Relaxed structures: Pt3NiSe8

In Pt3NiSe8, one Pt atom in 12 was replaced by Co or Au. All runs used one cell of 48 atoms, in which the atoms and the lattice relaxed.

Pt3NiSe8 (R-3m), relaxed in r2SCAN+rVV10:
{"group": "R-3m", "cell": {"a": 7.296, "c": 17.084}, "sites": [["Ni", "3a", 0, 0, 0], ["Pt", "9e", 0, 0.5, 0], ["Se", "6c", 0, 0, 0.2549], ["Se", "18h", 0.0114, 0.5057, 0.7424]]}

Co substituting for Pt in Pt3NiSe8 (R-3m), 1 in 12, relaxed in r2SCAN+rVV10:
{"group": "C2/m", "cell": {"a": 14.041, "b": 14.563, "c": 10.113, "beta": 93.01}, "sites": [["Co", "2c", 0, 0, 0.5], ["Ni", "4h", 0, 0.2481, 0.5], ["Ni", "4i", 0.2493, 0, 0.0005], ["Pt", "2d", 0, 0.5, 0.5], ["Pt", "4e", 0.25, 0.25, 0], ["Pt", "8j", 0.1239, 0.1241, 0.2525], ["Pt", "8j", 0.1253, 0.3748, 0.2504], ["Se", "4i", 0.0026, 0, 0.2645], ["Se", "4i", 0.0043, 0.5, 0.254], ["Se", "4i", 0.2454, 0, 0.2384], ["Se", "4i", 0.2466, 0.5, 0.2375], ["Se", "8j", 0.0039, 0.2496, 0.2636], ["Se", "8j", 0.1118, 0.1231, 0.4978], ["Se", "8j", 0.1171, 0.3703, 0.4965], ["Se", "8j", 0.1326, 0.1207, 0.0049], ["Se", "8j", 0.1336, 0.3795, 0.0039], ["Se", "8j", 0.2461, 0.2495, 0.2467]]}

Co substituting for Pt in Pt3NiSe8 (R-3m), 1 in 12, relaxed in rVV10:
{"group": "C2/m", "cell": {"a": 14.125, "b": 14.882, "c": 10.247, "beta": 94.45}, "sites": [["Co", "2c", 0, 0, 0.5], ["Ni", "4h", 0, 0.248, 0.5], ["Ni", "4i", 0.2492, 0, 0.0004], ["Pt", "2d", 0, 0.5, 0.5], ["Pt", "4e", 0.25, 0.25, 0], ["Pt", "8j", 0.1239, 0.1241, 0.2525], ["Pt", "8j", 0.1253, 0.3748, 0.2505], ["Se", "4i", 0.0009, 0, 0.2635], ["Se", "4i", 0.0026, 0.5, 0.2521], ["Se", "4i", 0.2471, 0, 0.2405], ["Se", "4i", 0.2482, 0.5, 0.2395], ["Se", "8j", 0.0022, 0.2495, 0.2617], ["Se", "8j", 0.1132, 0.1225, 0.4997], ["Se", "8j", 0.1188, 0.3703, 0.4985], ["Se", "8j", 0.1308, 0.1208, 0.003], ["Se", "8j", 0.1318, 0.3794, 0.0021], ["Se", "8j", 0.2477, 0.2495, 0.2487]]}

Au substituting for Pt in Pt3NiSe8 (R-3m), 1 in 12, relaxed in r2SCAN+rVV10:
{"group": "C2/m", "cell": {"a": 14.183, "b": 14.606, "c": 10.152, "beta": 92.53}, "sites": [["Au", "2c", 0, 0, 0.5], ["Ni", "4h", 0, 0.251, 0.5], ["Ni", "4i", 0.2498, 0, 0.9997], ["Pt", "2d", 0, 0.5, 0.5], ["Pt", "4e", 0.25, 0.25, 0], ["Pt", "8j", 0.1248, 0.1254, 0.2489], ["Pt", "8j", 0.125, 0.3752, 0.2497], ["Se", "4i", 0.005, 0.5, 0.2545], ["Se", "4i", 0.0053, 0, 0.2476], ["Se", "4i", 0.245, 0, 0.2371], ["Se", "4i", 0.2451, 0.5, 0.2375], ["Se", "8j", 0.0044, 0.2507, 0.2614], ["Se", "8j", 0.1162, 0.3708, 0.4954], ["Se", "8j", 0.1182, 0.1332, 0.4945], ["Se", "8j", 0.1338, 0.1207, 0.0037], ["Se", "8j", 0.1342, 0.3793, 0.0042], ["Se", "8j", 0.2446, 0.2499, 0.2457]]}

Au substituting for Pt in Pt3NiSe8 (R-3m), 1 in 12, relaxed in rVV10:
{"group": "C2/m", "cell": {"a": 14.183, "b": 14.947, "c": 10.262, "beta": 94.55}, "sites": [["Au", "2c", 0, 0, 0.5], ["Ni", "4h", 0, 0.2511, 0.5], ["Ni", "4i", 0.25, 0.5, 0.0001], ["Pt", "2d", 0, 0.5, 0.5], ["Pt", "4e", 0.25, 0.25, 0], ["Pt", "8j", 0.1248, 0.3752, 0.2495], ["Pt", "8j", 0.1248, 0.1254, 0.2487], ["Se", "4i", 0.0025, 0.5, 0.252], ["Se", "4i", 0.0033, 0, 0.2436], ["Se", "4i", 0.2472, 0.5, 0.2401], ["Se", "4i", 0.2473, 0, 0.2398], ["Se", "8j", 0.0021, 0.2506, 0.2585], ["Se", "8j", 0.1187, 0.371, 0.4977], ["Se", "8j", 0.121, 0.1343, 0.4967], ["Se", "8j", 0.1316, 0.1206, 0.0009], ["Se", "8j", 0.1318, 0.379, 0.0013], ["Se", "8j", 0.247, 0.2502, 0.2483]]}
